Relaxed structures from a DFT study of interstitial B in InSe (R3m)

They can include metastable forms and reference structures, such as a clean host or a free molecule. Learned potentials proposed many of the starting structures, and made any amorphous part.

A periodic cell (BIn24Se24, charge +3), relaxed in r2SCAN+rVV10:
49
Lattice="-8.0384 2.3205 -8.4174 -2.0096 -8.1217 -8.4174 -10.048 1.1602 8.4174" pbc="T T T"
In -10.078 -5.871 -14.096
Se -10.037 -3.594 -12.754
Se -10.055 -5.82 -9.691
Se -6.006 -5.815 -9.731
Se -8.014 -2.367 -9.687
Se -12.087 -2.349 -9.727
In -19.965 -4.647 -8.493
In -12.065 -4.661 -8.426
In -8.028 -4.696 -8.427
In -16.051 -4.628 -8.433
In -10.066 -1.363 -8.392
In -14.077 -1.175 -8.42
In -3.925 -4.733 -5.653
In -6.149 -1.021 -5.68
In -16.09 -4.558 -5.646
In -12.037 -4.585 -5.639
In -7.993 -4.616 -5.643
In -10.062 -1.155 -5.603
In -14.071 -1.126 -5.645
Se -5.974 -5.77 -4.375
Se -14.072 -5.738 -4.383
Se -7.996 -2.303 -4.354
Se -16.105 -2.235 -4.361
Se -14.07 1.201 -4.363
Se -10.053 1.158 -4.362
Se -10.027 -5.727 -4.318
Se -12.065 -2.287 -4.347
Se -6.017 1.197 -4.347
Se -3.731 -2.31 -4.217
B -2.009 -1.974 -3.258
Se -2.023 -1.273 -1.381
Se -14.093 -1.228 -1.367
Se -10.05 -1.194 -1.37
Se -12.054 2.383 -1.362
Se -12.053 -4.669 -1.326
Se -8.055 -4.632 -1.273
Se -6.101 -1.178 -1.301
Se -16.012 2.276 -1.323
In -12.081 0.017 -0.281
In -16.026 -0.041 -0.066
In -8.126 -0.019 -0.051
In -14.045 -3.507 -0.033
In -10.066 -3.47 -0.042
In -4.173 0.029 -0.038
In -12.066 0.246 2.498
In -10.132 -3.559 2.761
In -3.991 0.014 2.775
In -7.904 0.175 2.76
Se -10.338 -1.136 4.207

A periodic cell (BIn24Se24, charge +1), relaxed in r2SCAN+rVV10:
49
Lattice="-8.0384 2.3205 -8.4174 -2.0096 -8.1217 -8.4174 -10.048 1.1602 8.4174" pbc="T T T"
In -10.034 -5.329 -16.012
In -10.077 -5.532 -13.28
Se -10.05 -3.062 -12.451
Se -5.936 -5.858 -9.682
Se -10.07 -5.798 -9.74
Se -7.991 -2.466 -9.669
Se -12.085 -2.322 -9.726
In -16.341 -4.671 -8.55
In -12.126 -4.655 -8.47
In -8.005 -4.79 -8.417
In -10.014 -1.307 -8.443
In -14.105 -1.207 -8.438
In -6.049 -1.212 -8.42
In -16.197 -4.6 -5.715
In -12.057 -4.609 -5.69
In -14.077 -1.164 -5.664
In -11.942 2.304 -5.707
In -8.024 -4.661 -5.643
In -4.011 -4.534 -5.582
In -10.024 -1.116 -5.639
In -6.083 -1.016 -5.636
Se -14.123 -5.734 -4.496
Se -14.019 1.203 -4.489
Se -10.061 -5.78 -4.399
Se -5.993 -5.828 -4.407
Se -16.093 -2.311 -4.394
Se -12.04 -2.301 -4.401
Se -8.018 -2.315 -4.408
Se -4.068 -2.179 -4.407
Se -10.124 1.11 -4.194
Se -5.959 1.192 -4.186
Se -1.734 -1.394 -1.622
Se -16.305 2.128 -1.647
Se -8.111 -4.628 -1.325
Se -10.032 -1.151 -1.321
Se -5.898 -1.189 -1.266
Se -14.094 -1.136 -1.325
Se -12.196 2.359 -1.295
Se -12.081 -4.661 -1.141
B -18.066 2.537 -0.867
In -3.749 -0.111 -0.11
In -12.065 0.017 -0.071
In -7.98 -0.014 -0.09
In -14.072 -3.407 0.042
In -10.054 -3.426 0.01
In -12.075 0.043 2.702
In -7.992 0.063 2.678
In -10.074 -3.442 2.801
Se -10.008 -1.062 3.939

A periodic cell (BIn24Se24, charge +1, atomic moments summing to 1.1 μB), relaxed in r2SCAN+rVV10:
49
Lattice="-8.0384 2.3205 -8.4174 -2.0096 -8.1217 -8.4174 -10.048 1.1602 8.4174" pbc="T T T"
In -9.948 -5.746 -14.025
Se -10.029 -3.43 -12.701
Se -12.097 -2.036 -9.946
Se -10.036 -5.787 -9.743
Se -6.019 -5.797 -9.721
Se -8.025 -2.302 -9.701
In -16.108 -4.653 -8.422
In -12.025 -4.688 -8.424
In -8.027 -4.633 -8.447
In -14.129 -1.2 -8.412
In -10.036 -1.169 -8.423
In -8.02 -4.634 -5.662
In -4.02 -4.792 -5.646
In -16.082 -4.652 -5.63
In -12.015 -4.629 -5.604
In -14.077 -1.164 -5.62
In -10.052 -1.113 -5.63
In -6.141 -1.079 -5.626
In -12.015 2.295 -5.64
Se -16.073 -2.328 -4.355
Se -12.043 -2.296 -4.365
Se -8.069 -2.327 -4.353
Se -4.036 -2.342 -4.416
Se -14.041 1.163 -4.38
Se -9.998 1.188 -4.358
Se -14.042 -5.765 -4.332
Se -9.994 -5.776 -4.334
Se -6.05 -5.834 -4.348
Se -5.978 1.153 -4.26
B -4.104 -2.386 -2.317
Se -2.342 -1.356 -1.583
Se -5.796 -1.35 -1.537
Se -12.067 -4.651 -1.294
Se -8.073 -4.662 -1.299
Se -14.081 -1.154 -1.252
Se -10.043 -1.155 -1.274
Se -16.108 2.335 -1.283
Se -12.047 2.322 -1.27
In -14.058 -3.487 -0.026
In -10.07 -3.498 -0.006
In -16.077 0.036 -0.005
In -12.052 0 0
In -8.047 0.045 -0.023
In -4.02 0.018 -0.018
In -0.116 -0.048 -0.02
In -10.045 -3.481 2.782
In -8.021 0.029 2.798
In -11.922 0.061 2.804
Se -9.994 -1.173 4.099

A periodic cell (BIn24Se24, charge -1), relaxed in r2SCAN+rVV10:
49
Lattice="-8.0384 2.3205 -8.4174 -2.0096 -8.1217 -8.4174 -10.048 1.1602 8.4174" pbc="T T T"
In -10.037 -5.805 -14.188
Se -10.042 -3.534 -12.817
Se -6.073 -5.769 -9.785
Se -8.048 -2.335 -9.773
Se -12.06 -2.442 -9.704
B -10.042 -5.574 -9.123
In -15.978 -4.697 -8.532
In -4.061 -4.706 -8.466
In -10.069 -1.244 -8.481
In -6.058 -1.224 -8.488
In -8.1 -4.652 -8.416
In -14.009 -1.272 -8.411
In -12.003 -4.75 -8.342
In -15.951 -4.639 -5.766
In -4.026 -4.685 -5.67
In -10.078 -1.194 -5.702
In -6.037 -1.192 -5.716
In -12.178 -4.539 -5.586
In -7.916 -4.482 -5.644
In -18.066 -1.213 -5.647
In -14.038 -1.14 -5.64
Se -10.145 1.212 -4.623
Se -5.936 1.184 -4.583
Se -14.082 1.226 -4.451
Se -10.022 -5.686 -4.432
Se -16.033 -2.351 -4.406
Se -4.04 -2.358 -4.404
Se -14.106 -5.839 -4.285
Se -6.005 -5.811 -4.337
Se -12.053 -2.223 -4.274
Se -8.051 -2.172 -4.309
Se -8.036 1.394 -2.186
Se -12.072 -4.691 -1.334
Se -8.012 -4.668 -1.305
Se -6.033 -1.3 -1.281
Se -14.063 -1.207 -1.295
Se -2.051 -1.221 -1.31
Se -11.983 2.238 -1.336
Se -16.04 2.279 -1.328
Se -10.1 -1.298 -1.197
In -4.076 0.033 -0.142
In -10.067 -3.623 0.001
In -8.044 -0.122 -0.016
In -12.08 -0.028 -0.001
In -4.109 0.108 2.617
In -12.08 0.013 2.782
In -8.049 0.132 2.761
Se -10.02 -1.165 3.972
In -10.048 1.098 8.301

A periodic cell (BIn24Se24, charge -1, atomic moments summing to 1.2 μB), relaxed in r2SCAN+rVV10:
49
Lattice="-8.0384 2.3205 -8.4174 -2.0096 -8.1217 -8.4174 -10.048 1.1602 8.4174" pbc="T T T"
In -10.037 -5.841 -14.229
Se -10.047 -3.51 -12.949
Se -9.985 -5.972 -10.809
Se -8.06 -2.427 -9.755
Se -6.116 -5.799 -9.742
Se -12.092 -2.397 -9.695
B -10.083 -5.793 -8.956
In -16.013 -4.667 -8.534
In -4.084 -4.681 -8.508
In -10.056 -1.246 -8.511
In -11.984 -4.701 -8.316
In -8.144 -4.716 -8.346
In -15.979 -4.661 -5.763
In -6.032 -1.249 -5.755
In -4.053 -4.669 -5.73
In -10.053 -1.271 -5.733
In -12.117 -4.641 -5.553
In -7.966 -4.64 -5.574
In -14.031 -1.156 -5.647
Se -10.064 1.105 -4.589
Se -5.961 1.119 -4.609
Se -10.033 -5.815 -4.358
Se -16.06 -2.36 -4.445
Se -4.045 -2.373 -4.421
Se -8.026 -2.276 -4.357
Se -14.121 -5.861 -4.308
Se -5.959 -5.865 -4.337
Se -12.039 -2.292 -4.323
Se -14.011 1.12 -4.302
Se -12.068 -4.64 -1.345
Se -8.018 -4.634 -1.316
Se -14.046 -1.188 -1.331
Se -6.1 -1.153 -1.281
Se -2.07 -1.212 -1.318
Se -10.009 -1.128 -1.259
Se -16.054 2.279 -1.343
Se -11.972 2.294 -1.297
In -10.046 -3.472 -0.077
In -16.109 -0.078 -0.11
In -4.081 0.008 -0.073
In -6.015 -3.469 -0.02
In -12.052 -0.013 -0.027
In -8.043 0.106 0.094
In -10.022 -3.487 2.702
In -4.08 -0.003 2.707
In -12.062 -0.025 2.772
In -8.031 -0.078 2.866
Se -10.097 -1.233 4.083
In -10.06 1.128 8.262

A periodic cell (BIn24Se24, charge -3), relaxed in r2SCAN+rVV10:
49
Lattice="-8.0384 2.3205 -8.4174 -2.0096 -8.1217 -8.4174 -10.048 1.1602 8.4174" pbc="T T T"
In -10.054 -5.809 -16.457
In -10.025 -5.847 -13.588
Se -10.074 -3.343 -12.715
Se -6.065 -5.781 -9.796
Se -8.069 -2.341 -9.82
Se -12.139 -2.317 -9.727
B -10.069 -5.911 -9.367
In -11.871 -4.796 -8.65
In -8.28 -4.764 -8.574
In -15.961 -4.61 -8.589
In -4.092 -4.709 -8.452
In -10.078 -1.235 -8.52
In -14.044 -1.12 -8.37
In -15.712 -4.598 -5.865
In -11.987 -4.644 -5.829
In -7.947 -4.499 -5.773
In -5.995 -1.29 -5.812
In -4.052 -4.687 -5.666
In -10.117 -1.23 -5.745
In -18.083 -1.157 -5.606
In -14.022 -1.136 -5.582
Se -5.572 1.048 -4.792
Se -10.408 1.102 -4.626
Se -13.899 -5.815 -4.38
Se -6.049 -5.806 -4.367
Se -9.962 -5.734 -4.447
Se -16.046 -2.379 -4.418
Se -12.042 -2.392 -4.356
Se -4.048 -2.369 -4.405
Se -8.041 -2.158 -4.391
Se -14.137 1.135 -4.233
Se -7.747 1.347 -2.665
Se -12.049 2.254 -1.414
Se -8.032 -4.556 -1.285
Se -14.042 -1.237 -1.333
Se -6.155 -1.185 -1.259
Se -10.05 -1.174 -1.197
Se -12.049 -4.745 -1.141
Se -1.988 -1.099 -1.096
Se -16.146 2.355 -1.124
In -16.113 -0.115 -0.135
In -4.174 0.049 -0.107
In -10.061 -3.469 0.034
In -12.083 0 -0.035
In -8.09 0.202 0.119
In -4.303 0.062 2.659
In -12.091 0.004 2.769
In -8.092 -0.052 2.869
Se -10.149 -1.179 4.124

A periodic cell (BIn24Se24, charge -2, atomic moments summing to 0.6 μB), relaxed in r2SCAN+rVV10:
49
Lattice="-8.0384 2.3205 -8.4174 -2.0096 -8.1217 -8.4174 -10.048 1.1602 8.4174" pbc="T T T"
In -10.055 -5.785 -16.715
In -10.051 -5.79 -13.905
Se -10.087 -3.404 -12.785
Se -6.091 -5.764 -9.77
Se -8.034 -2.331 -9.81
Se -12.11 -2.354 -9.728
B -10.04 -5.931 -9.218
In -10.062 -1.218 -8.551
In -11.851 -4.758 -8.51
In -8.261 -4.697 -8.531
In -4.088 -4.676 -8.471
In -15.958 -4.639 -8.546
In -14.035 -1.13 -8.398
In -15.855 -4.632 -5.794
In -10.079 -1.274 -5.779
In -6.025 -1.246 -5.763
In -12.015 -4.696 -5.716
In -7.995 -4.587 -5.728
In -4.053 -4.644 -5.688
In -14.004 -1.149 -5.609
Se -10.265 1.096 -4.662
Se -5.801 1.117 -4.655
Se -13.999 -5.833 -4.35
Se -9.982 -5.809 -4.396
Se -6.027 -5.81 -4.38
Se -16.036 -2.362 -4.422
Se -12.016 -2.385 -4.375
Se -4.049 -2.338 -4.406
Se -8.047 -2.242 -4.395
Se -14.022 1.099 -4.218
Se -8.024 1.573 -2.607
Se -11.974 2.286 -1.35
Se -8.02 -4.596 -1.272
Se -14.039 -1.195 -1.322
Se -6.139 -1.177 -1.271
Se -12.057 -4.664 -1.239
Se -10.016 -1.179 -1.19
Se -2.027 -1.12 -1.204
Se -16.089 2.347 -1.222
In -16.094 -0.064 -0.106
In -4.155 0.048 -0.105
In -10.052 -3.484 0.025
In -12.047 -0.002 -0.032
In -8.061 0.14 0.166
In -4.231 0.054 2.666
In -10.047 -3.484 2.8
In -12.064 -0.01 2.767
In -8.04 -0.142 2.91
Se -10.146 -1.21 4.141

A periodic cell (BIn24Se24, atomic moments summing to 0.6 μB), relaxed in r2SCAN+rVV10:
49
Lattice="-8.0384 2.3205 -8.4174 -2.0096 -8.1217 -8.4174 -10.048 1.1602 8.4174" pbc="T T T"
In -10.043 -5.803 -14.2
Se -10.044 -3.531 -12.834
Se -6.088 -5.778 -9.759
Se -8.048 -2.354 -9.762
Se -12.065 -2.413 -9.72
B -10.042 -5.551 -9.094
In -16.011 -4.693 -8.529
In -4.055 -4.684 -8.477
In -10.064 -1.219 -8.497
In -8.058 -4.62 -8.376
In -14.04 -1.262 -8.424
In -12.039 -4.675 -8.332
In -15.973 -4.623 -5.755
In -4.019 -4.667 -5.681
In -18.07 -1.209 -5.663
In -10.062 -1.207 -5.716
In -6.026 -1.195 -5.717
In -12.135 -4.589 -5.567
In -7.964 -4.556 -5.601
In -14.052 -1.149 -5.648
Se -10.112 1.178 -4.583
Se -5.954 1.181 -4.572
Se -5.998 -5.813 -4.352
Se -10.031 -5.741 -4.386
Se -4.035 -2.351 -4.4
Se -16.047 -2.344 -4.402
Se -14.07 1.201 -4.431
Se -14.103 -5.83 -4.315
Se -12.048 -2.256 -4.324
Se -8.036 -2.223 -4.344
Se -8.038 1.485 -2.159
Se -12.083 -4.672 -1.349
Se -8.021 -4.673 -1.325
Se -6.023 -1.278 -1.285
Se -14.062 -1.194 -1.318
Se -2.046 -1.209 -1.339
Se -16.052 2.285 -1.347
Se -11.972 2.266 -1.317
Se -10.093 -1.278 -1.24
In -16.09 -0.042 -0.079
In -4.048 0.016 -0.112
In -10.066 -3.609 -0.023
In -8.046 -0.166 0.004
In -12.078 -0.027 -0.016
In -4.084 0.077 2.655
In -12.081 0.005 2.77
In -8.049 0.084 2.791
Se -10.035 -1.177 3.982
In -10.056 1.115 8.285

A periodic cell (BIn24Se24, charge +2, atomic moments summing to 0.5 μB), relaxed in r2SCAN+rVV10:
49
Lattice="-8.0384 2.3205 -8.4174 -2.0096 -8.1217 -8.4174 -10.048 1.1602 8.4174" pbc="T T T"
In -10.067 -5.851 -14.114
Se -10.041 -3.581 -12.745
Se -10.063 -5.814 -9.694
Se -6 -5.81 -9.733
Se -12.086 -2.358 -9.727
Se -8.001 -2.367 -9.708
In -12.078 -4.667 -8.426
In -8.027 -4.688 -8.439
In -16.065 -4.623 -8.437
In -10.052 -1.338 -8.422
In -8.002 -4.609 -5.655
In -14.065 -1.111 -5.664
In -3.934 -4.7 -5.628
In -16.079 -4.558 -5.647
In -12.052 -4.577 -5.639
In -10.035 -1.168 -5.636
In -6.027 -1.04 -5.649
Se -5.993 -5.787 -4.394
Se -14.071 -5.737 -4.364
Se -12.063 -2.273 -4.365
Se -7.973 -2.289 -4.382
Se -16.083 -2.238 -4.373
Se -14.09 1.213 -4.389
Se -10.049 1.152 -4.397
Se -6.019 1.228 -4.356
Se -10.034 -5.715 -4.341
Se -3.781 -2.332 -4.221
B -1.997 -2.195 -3.237
Se -2.013 -1.308 -1.399
Se -12.058 -4.629 -1.319
Se -8.063 -4.622 -1.274
Se -14.096 -1.201 -1.337
Se -10.052 -1.183 -1.337
Se -6.085 -1.164 -1.319
Se -16.028 2.302 -1.335
Se -12.069 2.36 -1.344
In -12.082 0.009 -0.205
In -11.973 -6.951 -0.1
In -4.125 0.016 -0.063
In -14.057 -3.485 -0.014
In -10.064 -3.463 -0.01
In -6.033 -3.483 -0.024
In -16.054 -0.006 -0.041
In -8.098 -0.01 -0.033
In -12.078 0.219 2.574
In -10.126 -3.529 2.794
In -4.006 0.003 2.755
In -8.02 0.14 2.781
Se -10.281 -1.152 4.184

A periodic cell (BIn24Se24, charge +3), relaxed in r2SCAN+rVV10:
49
Lattice="-8.0384 2.3205 -8.4174 -2.0096 -8.1217 -8.4174 -10.048 1.1602 8.4174" pbc="T T T"
In -9.179 -5.27 -15.296
Se -10.038 -3.302 -12.708
In -10.102 -5.849 -12.157
Se -6.022 -5.784 -9.83
Se -8.01 -2.328 -9.813
Se -11.98 -2.219 -9.778
Se -10.08 -5.825 -9.51
In -16.147 -4.548 -8.558
In -12.227 -4.511 -8.473
In -9.931 -1.148 -8.469
In -7.913 -4.579 -8.444
In -4.045 -4.654 -5.708
In -16.039 -4.56 -5.711
In -12.066 -4.622 -5.701
In -8.006 -4.627 -5.658
In -9.998 -1.195 -5.674
In -13.991 -1.122 -5.674
In -6.046 -1.148 -5.703
Se -14.084 -5.801 -4.474
Se -10.043 -5.798 -4.483
Se -4.004 -2.315 -4.496
Se -6 -5.784 -4.379
Se -16.014 -2.289 -4.41
Se -12.018 -2.338 -4.401
Se -7.996 -2.308 -4.387
Se -14.045 1.192 -4.405
Se -5.834 1.093 -4.278
Se -10.267 1.015 -4.228
Se -7.957 -4.578 -1.393
Se -10.071 -1.256 -1.357
Se -12.151 2.347 -1.365
Se -16.374 2.502 -1.36
Se -12.045 -4.959 -1.327
Se -14.076 -1.157 -1.33
Se -5.898 -1.143 -1.348
Se -1.67 -0.969 -1.207
In -10.001 -3.574 -0.105
In -14.086 -3.525 -0.091
In -16.124 0.034 -0.086
In -12.047 0.007 -0.095
In -5.949 -3.439 -0.042
In -8.005 -0.21 -0.046
In -3.937 0.095 -0.049
In -9.973 -3.484 2.743
In -12.039 0.003 2.67
In -8.015 -0.014 2.726
In -4.004 0.053 2.746
Se -10.042 -1.165 3.971
B -10.031 1.187 7.461

A periodic cell (BIn24Se24, atomic moments summing to 0.6 μB), relaxed in r2SCAN+rVV10:
49
Lattice="-8.0384 2.3205 -8.4174 -2.0096 -8.1217 -8.4174 -10.048 1.1602 8.4174" pbc="T T T"
In -10.127 -5.752 -13.979
Se -10.037 -3.418 -12.736
Se -10.075 -5.834 -9.772
Se -6.01 -5.828 -9.746
Se -12.051 -2.355 -9.74
Se -8.082 -2.441 -9.667
In -12.092 -4.685 -8.477
In -8.059 -4.77 -8.443
In -3.99 -4.736 -8.427
In -16.093 -4.614 -8.369
In -6.034 -1.331 -8.423
In -10.066 -1.191 -8.436
In -8.022 2.291 -8.329
In -12.063 -4.673 -5.679
In -8.018 -4.692 -5.662
In -14.063 -1.199 -5.719
In -15.996 -4.552 -5.59
In -4.004 -4.634 -5.647
In -10.071 -1.155 -5.647
In -6.044 -1.077 -5.631
Se -13.995 1.175 -4.571
Se -10.045 -5.851 -4.416
Se -5.997 -5.831 -4.396
Se -12.071 -2.355 -4.4
Se -8.028 -2.339 -4.432
Se -4.024 -2.279 -4.434
Se -6.01 1.221 -4.385
Se -14.036 -5.819 -4.339
Se -16.075 -2.217 -4.336
Se -10.089 1.131 -4.31
Se -16.075 1.502 -2.147
Se -8.049 -4.675 -1.35
Se -6.003 -1.197 -1.35
Se -12.066 -4.734 -1.306
Se -14.061 -1.278 -1.301
Se -10.086 -1.206 -1.341
Se -1.922 -1.216 -1.32
Se -12.118 2.342 -1.341
B -16.07 2.59 -0.665
In -10.064 -3.538 -0.082
In -6.042 -3.525 -0.083
In -3.953 -0.05 -0.117
In -12.093 0.013 -0.113
In -8.045 -0.046 -0.134
In -8.032 -0.001 2.634
In -10.063 -3.527 2.701
In -3.92 0.015 2.66
In -12.12 0.076 2.656
Se -10.108 -1.144 3.836

A periodic cell (BIn24Se24, charge +3), relaxed in HSE06:
49
Lattice="-8.0384 2.3205 -8.4174 -2.0096 -8.1217 -8.4174 -10.048 1.1602 8.4174" pbc="T T T"
In -10.081 -5.867 -14.107
Se -10.033 -3.604 -12.759
Se -10.053 -5.814 -9.68
Se -6.006 -5.814 -9.711
Se -12.085 -2.354 -9.713
Se -8.012 -2.369 -9.682
In -19.958 -4.646 -8.504
In -12.067 -4.666 -8.428
In -8.027 -4.691 -8.423
In -16.051 -4.625 -8.434
In -10.063 -1.365 -8.395
In -14.078 -1.182 -8.424
In -14.081 -1.127 -5.651
In -6.189 -1.001 -5.697
In -3.916 -4.735 -5.641
In -16.086 -4.555 -5.646
In -12.038 -4.586 -5.642
In -7.992 -4.612 -5.639
In -10.071 -1.158 -5.605
Se -5.973 -5.774 -4.387
Se -14.071 -5.74 -4.395
Se -12.076 -2.288 -4.362
Se -8.005 -2.301 -4.362
Se -16.109 -2.236 -4.369
Se -14.065 1.204 -4.382
Se -10.051 1.156 -4.383
Se -6.023 1.207 -4.365
Se -10.028 -5.722 -4.328
Se -3.721 -2.311 -4.214
B -2.007 -1.985 -3.256
Se -2.019 -1.285 -1.384
Se -12.052 -4.663 -1.31
Se -8.061 -4.631 -1.265
Se -14.091 -1.235 -1.345
Se -10.051 -1.194 -1.339
Se -6.1 -1.187 -1.291
Se -16.005 2.276 -1.321
Se -12.057 2.381 -1.35
In -12.084 0.019 -0.263
In -16.028 -0.04 -0.077
In -8.115 -0.015 -0.059
In -14.044 -3.512 -0.021
In -10.065 -3.475 -0.03
In -4.174 0.024 -0.042
In -12.066 0.244 2.511
In -7.87 0.198 2.741
In -10.137 -3.558 2.769
In -3.984 0.014 2.772
Se -10.346 -1.132 4.205

A periodic cell (BIn24Se24, charge +2, net moment 1 μB), relaxed in HSE06:
49
Lattice="-8.0384 2.3205 -8.4174 -2.0096 -8.1217 -8.4174 -10.048 1.1602 8.4174" pbc="T T T"
In -10.078 -5.846 -14.118
Se -10.04 -3.58 -12.76
Se -10.063 -5.811 -9.681
Se -5.999 -5.802 -9.709
Se -12.082 -2.356 -9.724
Se -8 -2.363 -9.69
In -12.075 -4.658 -8.427
In -8.031 -4.683 -8.434
In -16.065 -4.621 -8.437
In -10.054 -1.342 -8.418
In -16.08 -4.556 -5.651
In -7.996 -4.612 -5.653
In -14.07 -1.11 -5.663
In -6.038 -1.032 -5.65
In -3.937 -4.705 -5.625
In -12.05 -4.581 -5.641
In -10.035 -1.16 -5.633
Se -5.992 -5.795 -4.401
Se -14.074 -5.734 -4.38
Se -10.031 -5.712 -4.35
Se -12.064 -2.273 -4.386
Se -7.975 -2.29 -4.395
Se -16.084 -2.243 -4.382
Se -14.083 1.219 -4.405
Se -10.052 1.158 -4.404
Se -6.026 1.236 -4.378
Se -3.775 -2.329 -4.253
B -1.998 -2.216 -3.237
Se -2.012 -1.321 -1.388
Se -12.057 -4.632 -1.303
Se -8.065 -4.619 -1.26
Se -14.095 -1.205 -1.325
Se -10.052 -1.186 -1.319
Se -6.095 -1.175 -1.297
Se -16.025 2.294 -1.318
Se -12.066 2.365 -1.329
In -12.083 0.011 -0.204
In -11.972 -6.957 -0.102
In -4.127 0.012 -0.068
In -14.05 -3.485 -0.006
In -10.067 -3.467 -0.005
In -6.029 -3.495 -0.02
In -16.047 -0.012 -0.04
In -8.102 -0.006 -0.031
In -12.074 0.223 2.57
In -3.999 0.006 2.748
In -10.123 -3.529 2.795
In -8.008 0.15 2.781
Se -10.286 -1.147 4.155

A periodic cell (BIn24Se24, charge +1), relaxed in HSE06:
49
Lattice="-8.0384 2.3205 -8.4174 -2.0096 -8.1217 -8.4174 -10.048 1.1602 8.4174" pbc="T T T"
In -10.04 -5.31 -16.022
In -10.076 -5.534 -13.297
Se -10.047 -3.07 -12.471
Se -5.938 -5.86 -9.668
Se -10.07 -5.8 -9.733
Se -7.997 -2.468 -9.657
Se -12.077 -2.324 -9.712
In -16.333 -4.673 -8.545
In -12.122 -4.656 -8.472
In -8.009 -4.791 -8.418
In -4.025 -4.573 -8.373
In -10.013 -1.311 -8.437
In -14.095 -1.202 -8.441
In -6.056 -1.22 -8.418
In -16.199 -4.599 -5.712
In -12.057 -4.617 -5.692
In -14.08 -1.161 -5.669
In -11.928 2.305 -5.703
In -8.024 -4.658 -5.645
In -4.012 -4.54 -5.58
In -10.027 -1.111 -5.638
In -6.072 -1.025 -5.636
Se -14.129 -5.731 -4.509
Se -14.015 1.209 -4.515
Se -10.058 -5.785 -4.417
Se -5.997 -5.828 -4.421
Se -16.091 -2.311 -4.409
Se -12.045 -2.304 -4.428
Se -8.02 -2.31 -4.427
Se -4.053 -2.185 -4.418
Se -10.113 1.111 -4.197
Se -5.965 1.19 -4.204
Se -1.741 -1.397 -1.593
Se -16.307 2.125 -1.618
Se -8.106 -4.628 -1.298
Se -5.9 -1.19 -1.266
Se -14.1 -1.142 -1.303
Se -10.032 -1.141 -1.299
Se -12.191 2.36 -1.284
Se -12.081 -4.649 -1.133
B -18.069 2.543 -0.856
In -3.763 -0.109 -0.108
In -12.072 0.019 -0.07
In -7.973 -0.011 -0.09
In -10.057 -3.422 0.011
In -12.071 0.05 2.701
In -8.003 0.058 2.678
In -10.069 -3.438 2.8
Se -10.017 -1.066 3.931

A periodic cell (BIn24Se24, net moment 1 μB), relaxed in HSE06:
49
Lattice="-8.0384 2.3205 -8.4174 -2.0096 -8.1217 -8.4174 -10.048 1.1602 8.4174" pbc="T T T"
In -10.042 -5.801 -14.203
Se -10.048 -3.529 -12.854
Se -6.084 -5.782 -9.733
Se -12.064 -2.41 -9.707
Se -8.05 -2.352 -9.746
B -10.042 -5.533 -9.088
In -16.01 -4.691 -8.527
In -4.05 -4.683 -8.474
In -10.065 -1.215 -8.494
In -8.055 -4.615 -8.371
In -14.038 -1.257 -8.425
In -12.041 -4.668 -8.333
In -15.985 -4.629 -5.753
In -4.025 -4.671 -5.684
In -18.068 -1.211 -5.664
In -14.052 -1.157 -5.65
In -10.062 -1.202 -5.715
In -6.024 -1.197 -5.72
In -12.132 -4.594 -5.567
In -7.961 -4.559 -5.597
Se -10.099 1.177 -4.59
Se -5.967 1.173 -4.581
Se -14.072 1.201 -4.461
Se -5.997 -5.816 -4.36
Se -10.029 -5.74 -4.399
Se -16.048 -2.351 -4.415
Se -4.03 -2.353 -4.422
Se -8.036 -2.225 -4.362
Se -14.106 -5.828 -4.333
Se -12.046 -2.262 -4.339
Se -8.036 1.498 -2.132
Se -12.086 -4.675 -1.339
Se -8.024 -4.668 -1.305
Se -6.027 -1.279 -1.285
Se -14.062 -1.193 -1.302
Se -2.047 -1.204 -1.32
Se -16.047 2.283 -1.329
Se -11.972 2.266 -1.3
Se -10.092 -1.279 -1.233
In -16.092 -0.044 -0.079
In -4.056 0.009 -0.108
In -10.074 -3.607 -0.022
In -8.044 -0.175 -0.003
In -12.075 -0.03 -0.016
In -4.072 0.074 2.658
In -12.078 0.008 2.766
In -8.054 0.087 2.782
Se -10.037 -1.177 3.964
In -10.052 1.115 8.285

A periodic cell (BIn24Se24, charge -1), relaxed in HSE06:
49
Lattice="-8.0384 2.3205 -8.4174 -2.0096 -8.1217 -8.4174 -10.048 1.1602 8.4174" pbc="T T T"
In -10.037 -5.807 -14.185
Se -10.044 -3.531 -12.84
Se -6.069 -5.773 -9.759
Se -8.049 -2.331 -9.753
Se -12.066 -2.429 -9.696
B -10.04 -5.558 -9.12
In -15.98 -4.697 -8.53
In -4.059 -4.705 -8.463
In -10.072 -1.242 -8.48
In -6.056 -1.225 -8.488
In -8.098 -4.647 -8.412
In -14.01 -1.266 -8.41
In -11.999 -4.736 -8.349
In -15.959 -4.641 -5.764
In -4.032 -4.687 -5.67
In -10.073 -1.197 -5.7
In -6.033 -1.194 -5.717
In -12.176 -4.547 -5.59
In -7.916 -4.49 -5.641
In -18.063 -1.213 -5.646
In -14.043 -1.145 -5.64
Se -10.134 1.201 -4.626
Se -5.942 1.178 -4.595
Se -14.084 1.227 -4.478
Se -10.022 -5.69 -4.447
Se -16.036 -2.358 -4.415
Se -4.032 -2.357 -4.427
Se -14.11 -5.831 -4.296
Se -6.006 -5.812 -4.344
Se -12.054 -2.231 -4.296
Se -8.043 -2.18 -4.326
Se -8.03 1.407 -2.166
Se -12.079 -4.69 -1.323
Se -8.011 -4.667 -1.286
Se -6.036 -1.301 -1.276
Se -14.064 -1.21 -1.282
Se -2.049 -1.214 -1.291
Se -11.981 2.24 -1.314
Se -16.042 2.277 -1.308
Se -10.103 -1.306 -1.19
In -4.082 0.025 -0.137
In -10.071 -3.626 0.002
In -8.047 -0.124 -0.03
In -12.08 -0.032 -0.004
In -4.095 0.106 2.625
In -8.052 0.133 2.746
In -12.077 0.023 2.779
Se -10.022 -1.162 3.951
In -10.047 1.103 8.304
